Relaxed structures: Ir3Pd5

In Ir3Pd5, a fraction x of the Ir atoms was replaced by Zn. Every composition used one cell of 16 atoms with 6 of these sites, and the atoms and the lattice relaxed.

Zn2IrPd5 (Cmmm), relaxed in r2SCAN (VASP):
{"group": "Cmmm", "cell": {"a": 7.727, "b": 7.809, "c": 3.837}, "sites": [["Ir", "2b", 0, 0.5, 0], ["Pd", "2a", 0, 0, 0], ["Pd", "4e", 0.25, 0.25, 0], ["Pd", "4j", 0, 0.2564, 0.5], ["Zn", "4h", 0.2473, 0, 0.5]]}
